Monoclinic Zr4Co2Cd5 from first principles

The starting structure is that of Zr4Co2In5 (P2/m), with In replaced by Cd.

Method
VASP relaxed the atoms and the lattice in PBE, with PBE PAW potentials (Co, Zr_sv, Cd), a 520 eV cutoff, Gaussian smearing of 0.1 eV and 4×8×3 k-points along the computed cell's own vectors. The spins are collinear and spin–orbit coupling is left out, so no moment has an orbital part. An atom's moment is the part within a sphere round it, so the atoms' moments needn't add up to the cell's.

Computing times, on virtual CPUs of a shared Intel Xeon server
Method | k-points | Work | Runs | Total CPU time
PBE (VASP) | 4×8×3 | 1 cell of 11 atoms, relaxed | 7 | 10 h
A total includes any relaxation, mostly from another method's geometry, and further runs for band edges, spin states, other properties or references, whose cells and meshes can differ.

The PBE formation energy is against the pure elements, each relaxed by the same method, and has no fitted corrections. In a test on known compounds, such values lay typically 0.05 eV per atom from measured enthalpies, and over 0.18 in one case of ten. It doesn't show whether the crystal is stable against other compounds.

Results
Net spin moment of the 11-atom cell: PBE gives 0.00 μB
Formation energy: PBE gives −0.224 eV/atom
Volume: PBE gives 20.38 Å³ per atom

In PBE the state given has no atom with a moment of 0.1 μB or more, and no gap or one of under 0.1 eV. Its spins started with sizes of 2.5 μB on Co. The crystal was first relaxed from a start with parallel spins, and two other patterns of signs were then tried at that geometry. Both ended with much the same moments as the first. An order that wasn't tried may lie lower. The relaxation kept the symmetry of the atoms and their starting spins. Any distortions of under 0.02 Å were then averaged out.

Structure
The crystal is monoclinic, P2/m (No. 10), with a = 7.545 Å, b = 3.292 Å, c = 9.046 Å, β = 93.9°. These and the sites are of the conventional cell, and the computed one has 11 atoms.

Element | Site | Position | Spin moment in PBE (μB)
Co | 2m | 0.0767, 0, 0.6337 | 0.00
Zr | 2n | 0.2021, 1/2, 0.4433 | 0.00
Zr | 2n | 0.8322, 1/2, 0.1655 | 0.00
Cd | 2m | 0.5406, 0, 0.3328 | 0.00
Cd | 2m | 0.1704, 0, 0.1404 | 0.00
Cd | 1d | 1/2, 0, 0 | 0.00